Relaxed structures: ZrB2

One point defect at a time was put into ZrB2: Zr vacancy; B interstitial. The perfect cell has 24 atoms. Its lattice was held, and the atoms relaxed.

A neutral Zr vacancy in ZrB2 (P6/mmm), 24-atom cell, relaxed in PBE (GPAW):
{"group": "P6/mmm", "cell": {"a": 6.336, "c": 7.069}, "sites": [["B", "4h", "1/3", "2/3", 0.2521], ["B", "12o", 0.1662, 0.3323, 0.25], ["Zr", "1b", 0, 0, 0.5], ["Zr", "3f", 0, 0.5, 0], ["Zr", "3g", 0, 0.5, 0.5]]}

A neutral B interstitial in ZrB2 (P6/mmm), 24-atom cell, relaxed in PBE (GPAW):
25
Lattice="6.3361 0 0 -3.1681 5.4872 0 0 0 7.0693" pbc="T T T"
Zr 0.053 0.025 0.023
B 2.077 0.823 1.23
B 3.302 1.892 1.684
B 4.752 0.925 1.767
B 0 3.673 1.773
B 3.168 3.673 1.761
B -1.584 4.624 1.767
B 1.584 4.57 1.767
B -0.134 1.892 1.851
B 1.091 0.823 2.305
Zr 3.115 0.025 3.512
Zr 1.565 2.754 3.541
Zr 4.711 2.762 3.554
Zr 3.019 5.44 3.686
B 1.584 0.913 5.302
B 4.752 0.949 5.302
B 0.003 1.832 5.308
B 3.165 1.832 5.296
B -0.002 3.637 5.273
B 3.17 3.637 5.331
B 1.584 4.521 5.302
B -1.584 4.583 5.302
Zr 0.149 5.44 6.918
Zr -1.543 2.762 7.05
Zr 1.603 2.754 7.063
